Relaxed structures: Ga6P2AsSb3

One point defect at a time was put into Ga6P2AsSb3: Ga-on-P antisite (site 1 of 2); As-on-P antisite (site 1 of 2); Ga vacancy (site 1 of 6). The perfect cell has 24 atoms. Its lattice was held, and the atoms relaxed.

A neutral Ga-on-P antisite (site 1 of 2) in Ga6P2AsSb3 (Pm), 24-atom cell, relaxed in PBEsol (VASP):
24
Lattice="-7.1205 -4.1135 -0.0015 7.1205 -4.1135 0.0015 0.0021 4.1135 10.0737" pbc="T T T"
Ga -3.585 -2.073 0.04
Ga 3.536 -2.04 0.041
Ga 0.031 -4.114 0.234
Ga -0.036 0 0.155
Ga -0.054 0 2.517
P 0.047 -4.114 2.602
Sb -3.529 -2.092 2.62
Sb 3.591 -2.022 2.622
Ga -0.984 -6.121 3.38
Ga -0.984 -2.106 3.38
Ga 2.261 -4.114 3.483
Ga 2.171 0 3.554
As -1.168 -2.087 5.808
As 5.953 -2.027 5.81
P 2.347 -4.114 5.859
P 2.364 0 5.875
Ga -2.43 -4.114 6.535
Ga -2.399 0 6.484
Ga -5.896 -2.069 6.569
Ga 1.224 -2.045 6.571
Sb 4.731 0 9.147
Sb 1.14 -2.06 9.187
Sb -2.327 0 9.152
Sb 1.14 2.06 9.187

A neutral As-on-P antisite (site 1 of 2) in Ga6P2AsSb3 (Pm), 24-atom cell, relaxed in PBEsol (VASP):
24
Lattice="-7.1205 -4.1135 -0.0015 7.1205 -4.1135 0.0015 0.0021 4.1135 10.0737" pbc="T T T"
Ga -3.561 -6.164 0.006
Ga -3.561 -2.063 0.006
Ga 0.024 0 0.148
Ga 0.015 -4.114 0.235
P 0.016 -4.114 2.609
Sb -3.569 -2.054 2.596
Sb 3.551 -2.06 2.597
As 0.009 0 2.597
Ga -1.073 -6.124 3.366
Ga -1.073 -2.103 3.366
Ga 2.233 -4.114 3.505
Ga 2.281 0 3.513
As -1.168 -2.065 5.799
As 5.953 -2.048 5.801
P 2.336 -4.114 5.876
P 2.349 0 5.874
Ga -2.417 -4.114 6.52
Ga -2.413 0 6.494
Ga -5.907 -2.065 6.581
Ga 1.213 -2.048 6.583
Sb 1.162 -2.04 9.213
Sb -2.322 0 9.154
Sb 4.781 0 9.161
Sb 1.162 2.04 9.213

A neutral Ga vacancy (site 1 of 6) in Ga6P2AsSb3 (Pm), 24-atom cell, relaxed in PBEsol (VASP):
23
Lattice="-7.1205 -4.1135 -0.0015 7.1205 -4.1135 0.0015 0.0021 4.1135 10.0737" pbc="T T T"
Ga 0.12 -4.114 0.177
P 0.077 0 2.45
P 0.021 -4.114 2.58
Sb -3.519 -2.083 2.562
Sb 3.602 -2.03 2.564
Ga -0.967 -6.247 3.312
Ga -0.967 -1.98 3.312
Ga 2.225 -4.114 3.484
Ga 2.152 0 3.538
As -1.161 -2.068 5.773
As 5.959 -2.045 5.774
P 2.345 -4.114 5.858
P 2.326 0 5.931
Ga -2.428 -4.114 6.54
Ga -2.403 0 6.487
Ga 1.207 -2.074 6.676
Ga -5.913 -2.04 6.675
Sb -2.323 0 9.16
Sb 5.04 0 9.205
Sb 0.946 -2.43 9.325
Sb 0.946 2.43 9.325
Ga 3.482 -2.014 10.011
Ga 3.482 2.014 10.011
